Relaxed structures: TiCu3Al8

Hydrostatic pressure was applied to TiCu3Al8. The atoms and the lattice relaxed at each pressure.

TiCu3Al8 (C222), unstable to distortion according to a learned potential, relaxed in r2SCAN (VASP):
{"group": "C222", "cell": {"a": 5.03, "b": 8.92, "c": 8.285}, "sites": [["Al", "4k", 0.25, 0.25, 0.0834], ["Al", "4k", 0.25, 0.25, 0.4298], ["Al", "8l", 0.2416, 0.094, 0.7574], ["Cu", "2a", 0, 0, 0], ["Cu", "2b", 0, 0.5, 0], ["Cu", "2d", 0, 0, 0.5], ["Ti", "2c", 0, 0.5, 0.5]]}

TiCu3Al8 (C222), at 3 GPa, relaxed in r2SCAN (VASP):
{"group": "C222", "cell": {"a": 4.964, "b": 8.841, "c": 8.223}, "sites": [["Al", "4k", 0.25, 0.25, 0.0848], ["Al", "4k", 0.25, 0.25, 0.4269], ["Al", "8l", 0.2413, 0.0952, 0.7572], ["Cu", "2a", 0, 0, 0], ["Cu", "2b", 0, 0.5, 0], ["Cu", "2d", 0, 0, 0.5], ["Ti", "2c", 0, 0.5, 0.5]]}

TiCu3Al8 (C222), at 3 GPa, relaxed in PBEsol (GPAW):
{"group": "C222", "cell": {"a": 4.979, "b": 8.82, "c": 8.257}, "sites": [["Al", "4k", 0.25, 0.25, 0.0861], ["Al", "4k", 0.25, 0.25, 0.4254], ["Al", "8l", 0.2433, 0.094, 0.7563], ["Cu", "2a", 0, 0, 0], ["Cu", "2b", 0, 0.5, 0], ["Cu", "2d", 0, 0, 0.5], ["Ti", "2c", 0, 0.5, 0.5]]}

TiCu3Al8 (C222), at 6 GPa, relaxed in r2SCAN (VASP):
{"group": "C222", "cell": {"a": 4.914, "b": 8.767, "c": 8.164}, "sites": [["Al", "4k", 0.25, 0.25, 0.0857], ["Al", "4k", 0.25, 0.25, 0.4252], ["Al", "8l", 0.2411, 0.0958, 0.7571], ["Cu", "2a", 0, 0, 0], ["Cu", "2b", 0, 0.5, 0], ["Cu", "2d", 0, 0, 0.5], ["Ti", "2c", 0, 0.5, 0.5]]}

TiCu3Al8 (C222), at 6 GPa, relaxed in PBEsol (GPAW):
{"group": "C222", "cell": {"a": 4.928, "b": 8.747, "c": 8.194}, "sites": [["Al", "4k", 0.25, 0.25, 0.0869], ["Al", "4k", 0.25, 0.25, 0.424], ["Al", "8l", 0.2431, 0.0948, 0.7562], ["Cu", "2a", 0, 0, 0], ["Cu", "2b", 0, 0.5, 0], ["Cu", "2d", 0, 0, 0.5], ["Ti", "2c", 0, 0.5, 0.5]]}

TiCu3Al8 (C222), at 12 GPa, relaxed in r2SCAN (VASP):
{"group": "C222", "cell": {"a": 4.835, "b": 8.636, "c": 8.056}, "sites": [["Al", "4k", 0.25, 0.25, 0.0868], ["Al", "4k", 0.25, 0.25, 0.4229], ["Al", "8l", 0.2408, 0.0967, 0.7569], ["Cu", "2a", 0, 0, 0], ["Cu", "2b", 0, 0.5, 0], ["Cu", "2d", 0, 0, 0.5], ["Ti", "2c", 0, 0.5, 0.5]]}

TiCu3Al8 (C222), at 12 GPa, relaxed in PBEsol (GPAW):
{"group": "C222", "cell": {"a": 4.846, "b": 8.617, "c": 8.082}, "sites": [["Al", "4k", 0.25, 0.25, 0.0878], ["Al", "4k", 0.25, 0.25, 0.4219], ["Al", "8l", 0.2428, 0.0959, 0.7561], ["Cu", "2a", 0, 0, 0], ["Cu", "2b", 0, 0.5, 0], ["Cu", "2d", 0, 0, 0.5], ["Ti", "2c", 0, 0.5, 0.5]]}
